Relaxed structures: IrNi7Si4

In IrNi7Si4, every Ir atom was replaced by Co or Ru. Each began in the structure of IrNi7Si4, and the atoms and the lattice relaxed within its symmetry.

IrNi7Si4 (P-3m1), unstable to distortion according to a learned potential, relaxed in revPBE (SIESTA):
{"group": "P-3m1", "cell": {"a": 3.965, "c": 10.236}, "sites": [["Ir", "1b", 0, 0, 0.5], ["Ni", "1a", 0, 0, 0], ["Ni", "2c", 0, 0, 0.2424], ["Ni", "2d", "1/3", "2/3", 0.3582], ["Ni", "2d", "1/3", "2/3", 0.8769], ["Si", "2d", "1/3", "2/3", 0.1203], ["Si", "2d", "1/3", "2/3", 0.6247]]}

CoNi7Si4 (P-3m1), unstable to distortion according to a learned potential, relaxed in revPBE (SIESTA):
{"group": "P-3m1", "cell": {"a": 3.938, "c": 10.043}, "sites": [["Co", "1b", 0, 0, 0.5], ["Ni", "1a", 0, 0, 0], ["Ni", "2c", 0, 0, 0.2496], ["Ni", "2d", "1/3", "2/3", 0.3692], ["Ni", "2d", "1/3", "2/3", 0.8734], ["Si", "2d", "1/3", "2/3", 0.1227], ["Si", "2d", "1/3", "2/3", 0.6162]]}

RuNi7Si4 (P-3m1), unstable to distortion according to a learned potential, relaxed in revPBE (SIESTA):
{"group": "P-3m1", "cell": {"a": 3.956, "c": 10.233}, "sites": [["Ni", "1a", 0, 0, 0], ["Ni", "2c", 0, 0, 0.2425], ["Ni", "2d", "1/3", "2/3", 0.3564], ["Ni", "2d", "1/3", "2/3", 0.877], ["Ru", "1b", 0, 0, 0.5], ["Si", "2d", "1/3", "2/3", 0.1206], ["Si", "2d", "1/3", "2/3", 0.6192]]}
